Relaxed structures: MgZnIn4O8

One point defect at a time was put into MgZnIn4O8: O vacancy (next to 2 In, 1 Mg and 1 Zn); O vacancy (next to 3 In and 1 Zn); O interstitial. The perfect cell has 28 atoms. Its lattice was held, and the atoms relaxed.

MgZnIn4O8 (R3m), relaxed in HSE06:
{"group": "R3m", "cell": {"a": 6.338, "c": 15.194}, "sites": [["In", "3a", 0, 0, 0.8793], ["In", "9b", 0.0044, 0.5022, 0.0009], ["Mg", "3a", 0, 0, 0.4985], ["O", "3a", 0, 0, 0.2548], ["O", "3a", 0, 0, 0.7428], ["O", "9b", 0.0282, 0.5141, 0.2514], ["O", "9b", 0.1767, 0.3535, 0.082], ["Zn", "3a", 0, 0, 0.1217]]}

A neutral O vacancy (next to 2 In, 1 Mg and 1 Zn) in MgZnIn4O8 (R3m), 28-atom cell, relaxed in HSE06:
27
Lattice="-3.1691 5.4891 0 3.1691 5.4891 0 -3.1691 1.8297 -10.1291" pbc="T T T"
In -4.736 4.608 -10.082
In -1.602 4.608 -10.082
O -3.169 9.147 -8.97
O -3.169 3.788 -8.909
O -4.643 6.387 -8.901
O -1.696 6.387 -8.901
Zn 0 7.337 -8.3
Mg -3.169 5.525 -7.599
In -3.169 9.055 -6.875
O -1.709 4.62 -6.357
O -1.46 10.109 -6.357
O 0 7.368 -6.331
O -3.169 7.099 -6.209
In 0 9.117 -5.118
In -1.456 6.323 -5.007
In 1.456 6.323 -5.007
O -3.169 5.464 -3.908
O -1.703 2.696 -3.807
O -1.466 8.185 -3.807
Zn 0 3.414 -3.175
Mg 0 7.52 -2.509
In -3.169 5.534 -1.844
O -1.432 6.531 -1.291
O 1.432 6.531 -1.291
O 0 3.665 -1.212
O 0 9.061 -1.195
In 0 5.489 -0.023

A neutral O vacancy (next to 2 In, 1 Mg and 1 Zn) in MgZnIn4O8 (R3m), 28-atom cell, relaxed in PBEsol:
27
Lattice="-3.172 5.4941 0 3.172 5.4941 0 -3.172 1.8314 -10.1254" pbc="T T T"
In -4.741 4.61 -10.074
In -1.603 4.61 -10.074
O -3.172 9.152 -8.962
O -3.172 3.785 -8.89
O -4.653 6.397 -8.886
O -1.691 6.397 -8.886
Zn 0 7.343 -8.311
Mg -3.172 5.533 -7.599
In -3.172 9.064 -6.863
O -1.712 4.634 -6.36
O -1.46 10.128 -6.36
O 0 7.38 -6.346
O -3.172 7.1 -6.207
In 0 9.132 -5.118
In -1.458 6.339 -5.011
In 1.458 6.339 -5.011
O -3.172 5.475 -3.908
O -1.703 2.705 -3.798
O -1.469 8.199 -3.798
Zn 0 3.368 -3.162
Mg 0 7.524 -2.511
In -3.172 5.539 -1.834
O -1.424 6.538 -1.303
O 1.424 6.538 -1.303
O 0 3.661 -1.219
O 0 9.064 -1.194
In 0 5.492 -0.024

A neutral O vacancy (next to 2 In, 1 Mg and 1 Zn) in MgZnIn4O8 (R3m), 28-atom cell, relaxed in r2SCAN:
27
Lattice="-3.1719 5.4938 0 3.1719 5.4938 0 -3.1719 1.8313 -10.1276" pbc="T T T"
In -4.741 4.613 -10.078
In -1.603 4.613 -10.078
O -3.172 9.154 -8.967
O -3.172 3.787 -8.9
O -4.649 6.397 -8.891
O -1.695 6.397 -8.891
Zn 0 7.342 -8.303
Mg -3.172 5.531 -7.596
In -3.172 9.057 -6.87
O -1.713 4.628 -6.363
O -1.459 10.122 -6.363
O 0 7.376 -6.34
O -3.172 7.097 -6.205
In 0 9.127 -5.121
In -1.454 6.327 -5.004
In 1.454 6.327 -5.004
O -3.172 5.468 -3.907
O -1.703 2.702 -3.802
O -1.468 8.196 -3.802
Zn 0 3.393 -3.172
Mg 0 7.53 -2.51
In -3.172 5.542 -1.838
O -1.426 6.542 -1.299
O 1.426 6.542 -1.299
O 0 3.666 -1.218
O 0 9.068 -1.195
In 0 5.495 -0.025

A neutral O vacancy (next to 2 In, 1 Mg and 1 Zn) in MgZnIn4O8 (R3m), 28-atom cell, relaxed in r2SCAN+D3(BJ)-ATM:
27
Lattice="-3.1658 5.4834 0 3.1658 5.4834 0 -3.1658 1.8278 -10.1022" pbc="T T T"
In -4.732 4.606 -10.053
In -1.6 4.606 -10.053
O -3.166 3.778 -8.876
O -4.64 6.386 -8.866
O -1.691 6.386 -8.866
O -3.166 9.138 -8.944
Zn 0 7.327 -8.283
Mg -3.166 5.521 -7.576
In -3.166 9.035 -6.851
O -1.71 4.617 -6.349
O 0 7.353 -6.323
O -1.456 10.101 -6.349
O -3.166 7.079 -6.186
In 0 9.105 -5.111
In -1.451 6.308 -4.986
In 1.451 6.308 -4.986
O -3.166 5.453 -3.896
O -1.699 2.696 -3.793
O -1.467 8.179 -3.793
Zn 0 3.412 -3.175
Mg 0 7.517 -2.504
In -3.166 5.535 -1.83
O -1.423 6.532 -1.298
O 1.423 6.532 -1.298
O 0 3.663 -1.219
O 0 9.053 -1.193
In 0 5.486 -0.025

A neutral O vacancy (next to 3 In and 1 Zn) in MgZnIn4O8 (R3m), 28-atom cell, relaxed in HSE06:
27
Lattice="-3.1691 5.4891 0 3.1691 5.4891 0 -3.1691 1.8297 -10.1291" pbc="T T T"
In -4.735 4.585 -10.118
In -1.603 4.585 -10.118
In -3.169 7.297 -10.118
O -3.169 9.148 -8.98
O -3.169 3.766 -8.863
O -4.662 6.351 -8.863
O -1.677 6.351 -8.863
Zn 0 7.319 -8.465
Mg -3.169 5.489 -7.59
In -3.169 9.148 -6.899
O -1.715 4.65 -6.311
O -3.169 7.168 -6.311
O -1.454 10.139 -6.311
In -1.513 6.445 -5.068
In 1.513 6.445 -5.068
In 0 9.066 -5.068
O -3.169 5.489 -3.978
O -1.669 2.696 -3.755
O 0 5.586 -3.755
O -1.5 8.185 -3.755
Zn 0 3.659 -3.192
Mg 0 7.319 -2.54
In -3.169 5.489 -1.914
O 0 3.659 -1.151
O -1.467 6.472 -1.226
O 1.467 6.472 -1.226
O 0 9.013 -1.226

A neutral O vacancy (next to 3 In and 1 Zn) in MgZnIn4O8 (R3m), 28-atom cell, relaxed in PBEsol:
27
Lattice="-3.172 5.4941 0 3.172 5.4941 0 -3.172 1.8314 -10.1254" pbc="T T T"
In -4.739 4.589 -10.114
In -1.605 4.589 -10.114
In -3.172 7.303 -10.114
O -3.172 9.157 -8.975
O -3.172 3.763 -8.848
O -4.671 6.36 -8.848
O -1.673 6.36 -8.848
Zn 0 7.325 -8.517
Mg -3.172 5.494 -7.585
In -3.172 9.157 -6.885
O -1.723 4.658 -6.312
O -3.172 7.167 -6.312
O -1.449 10.152 -6.312
In -1.514 6.451 -5.06
In 1.514 6.451 -5.06
In 0 9.073 -5.06
O -3.172 5.494 -3.978
O -1.664 2.702 -3.739
O 0 5.584 -3.739
O -1.508 8.196 -3.739
Zn 0 3.663 -3.2
Mg 0 7.325 -2.536
In -3.172 5.494 -1.908
O 0 3.663 -1.166
O -1.463 6.481 -1.234
O 1.463 6.481 -1.234
O 0 9.015 -1.234

A neutral O vacancy (next to 3 In and 1 Zn) in MgZnIn4O8 (R3m), 28-atom cell, relaxed in r2SCAN:
27
Lattice="-3.1719 5.4938 0 3.1719 5.4938 0 -3.1719 1.8313 -10.1276" pbc="T T T"
In -4.739 4.589 -10.116
In -1.604 4.589 -10.116
In -3.172 7.304 -10.116
O -3.172 9.156 -8.978
O -3.172 3.765 -8.854
O -4.669 6.358 -8.854
O -1.675 6.358 -8.854
Zn 0 7.325 -8.486
Mg -3.172 5.494 -7.586
In -3.172 9.156 -6.893
O -1.721 4.656 -6.314
O -3.172 7.169 -6.314
O -1.45 10.15 -6.314
In -1.512 6.452 -5.067
In 1.512 6.452 -5.067
In 0 9.071 -5.067
O -3.172 5.494 -3.983
O -1.666 2.701 -3.743
O 0 5.586 -3.743
O -1.506 8.194 -3.743
Zn 0 3.663 -3.195
Mg 0 7.325 -2.535
In -3.172 5.494 -1.916
O 0 3.663 -1.16
O -1.465 6.479 -1.231
O 1.465 6.479 -1.231
O 0 9.016 -1.231

A neutral O vacancy (next to 3 In and 1 Zn) in MgZnIn4O8 (R3m), 28-atom cell, relaxed in r2SCAN+D3(BJ)-ATM:
27
Lattice="-3.1658 5.4834 0 3.1658 5.4834 0 -3.1658 1.8278 -10.1022" pbc="T T T"
In -4.73 4.58 -10.09
In -1.601 4.58 -10.09
In -3.166 7.29 -10.09
O -3.166 9.139 -8.955
O -3.166 3.757 -8.828
O -4.661 6.346 -8.828
O -1.671 6.346 -8.828
Zn 0 7.311 -8.443
Mg -3.166 5.483 -7.569
In -3.166 9.139 -6.875
O -1.719 4.648 -6.3
O -3.166 7.154 -6.3
O -1.447 10.131 -6.3
In -1.509 6.44 -5.058
In 1.509 6.44 -5.058
In 0 9.053 -5.058
O -3.166 5.483 -3.975
O -1.663 2.696 -3.735
O 0 5.575 -3.735
O -1.503 8.179 -3.735
Zn 0 3.656 -3.189
Mg 0 7.311 -2.53
In -3.166 5.483 -1.911
O 0 3.656 -1.16
O -1.461 6.468 -1.23
O 1.461 6.468 -1.23
O 0 8.998 -1.23

A neutral O interstitial in MgZnIn4O8 (R3m), 28-atom cell, relaxed in HSE06:
29
Lattice="-3.1691 5.4891 0 3.1691 5.4891 0 -3.1691 1.8297 -10.1291" pbc="T T T"
In -3.178 7.261 -10.082
In -1.613 10.06 -10.126
O -2.826 3.043 -9.357
O -3.225 9.125 -8.979
O -1.729 6.191 -8.859
O -4.606 6.252 -8.845
O -3.712 3.76 -8.447
Zn -0.002 6.943 -8.167
Mg -3.178 5.507 -7.538
In -3.14 9.112 -6.904
O -1.706 4.61 -6.286
O -3.146 7.144 -6.273
O 0.009 7.246 -6.211
O -1.48 10.142 -6.22
In -1.55 6.362 -4.997
In 1.588 6.395 -4.99
In -0.003 9.093 -5.042
O -3.153 5.459 -3.863
O -1.67 2.674 -3.797
O 0.024 5.564 -3.781
O -1.477 8.147 -3.798
Zn 0.015 3.641 -3.212
Mg 0.033 7.29 -2.562
In -3.147 5.538 -1.773
O -1.352 6.433 -1.326
O 0.011 9.017 -1.263
O -0.015 3.599 -1.16
O 1.43 6.465 -1.224
In -1.57 8.216 -0.082

A neutral O interstitial in MgZnIn4O8 (R3m), 28-atom cell, relaxed in PBEsol:
29
Lattice="-3.172 5.4941 0 3.172 5.4941 0 -3.172 1.8314 -10.1254" pbc="T T T"
In -3.194 7.273 -10.077
In -1.613 10.063 -10.11
O -2.839 3.026 -9.405
O -3.242 9.139 -8.971
O -1.73 6.206 -8.849
O -4.615 6.254 -8.822
O -3.72 3.722 -8.417
Zn -0.009 6.944 -8.166
Mg -3.171 5.502 -7.536
In -3.136 9.12 -6.891
O -1.706 4.619 -6.289
O -3.142 7.143 -6.274
O 0.015 7.25 -6.219
O -1.463 10.153 -6.233
In -1.547 6.368 -4.988
In 1.596 6.402 -4.987
In 0.004 9.101 -5.038
O -3.154 5.462 -3.852
O -1.658 2.683 -3.786
O 0.031 5.563 -3.77
O -1.481 8.163 -3.786
Zn 0.018 3.647 -3.219
Mg 0.037 7.309 -2.562
In -3.159 5.553 -1.75
O -1.351 6.447 -1.338
O 0.016 9.024 -1.272
O -0.026 3.612 -1.176
O 1.41 6.478 -1.232
In -1.577 8.236 -0.09

A neutral O interstitial in MgZnIn4O8 (R3m), 28-atom cell, relaxed in r2SCAN:
29
Lattice="-3.1719 5.4938 0 3.1719 5.4938 0 -3.1719 1.8313 -10.1276" pbc="T T T"
In -3.211 7.266 -10.088
In -1.594 10.033 -10.104
O -2.865 3.063 -9.447
O -3.238 9.131 -8.978
O -1.74 6.212 -8.854
O -4.628 6.244 -8.831
O -3.703 3.699 -8.369
Zn -0.017 6.974 -8.169
Mg -3.177 5.51 -7.533
In -3.136 9.123 -6.898
O -1.703 4.622 -6.289
O -3.142 7.147 -6.275
O 0.019 7.248 -6.212
O -1.465 10.153 -6.229
In -1.546 6.37 -4.99
In 1.597 6.4 -4.986
In 0.008 9.101 -5.042
O -3.151 5.461 -3.859
O -1.659 2.679 -3.788
O 0.03 5.566 -3.773
O -1.476 8.163 -3.789
Zn 0.017 3.647 -3.213
Mg 0.038 7.305 -2.56
In -3.158 5.545 -1.763
O -1.359 6.453 -1.338
O 0.034 9.02 -1.263
O -0.026 3.608 -1.17
O 1.406 6.462 -1.236
In -1.561 8.249 -0.094

A neutral O interstitial in MgZnIn4O8 (R3m), 28-atom cell, relaxed in r2SCAN+D3(BJ)-ATM:
29
Lattice="-3.1658 5.4834 0 3.1658 5.4834 0 -3.1658 1.8278 -10.1022" pbc="T T T"
In -3.21 7.253 -10.063
In -1.588 10.009 -10.077
O -2.865 3.059 -9.433
O -3.233 9.114 -8.955
O -4.622 6.23 -8.807
O -1.738 6.202 -8.831
O -3.693 3.683 -8.339
Zn -0.02 6.961 -8.148
Mg -3.171 5.498 -7.514
In -3.129 9.106 -6.879
O -1.699 4.614 -6.274
O -3.135 7.133 -6.26
O 0.021 7.234 -6.196
O -1.461 10.134 -6.214
In -1.542 6.358 -4.977
In 1.596 6.388 -4.973
In 0.009 9.083 -5.029
O -1.654 2.676 -3.777
O -3.144 5.45 -3.848
O 0.031 5.555 -3.762
O -1.474 8.149 -3.777
Zn 0.018 3.641 -3.205
Mg 0.039 7.293 -2.554
In -3.154 5.535 -1.757
O -1.357 6.443 -1.338
O 0.037 9.003 -1.262
O -0.028 3.602 -1.17
O 1.4 6.448 -1.236
In -1.557 8.236 -0.096
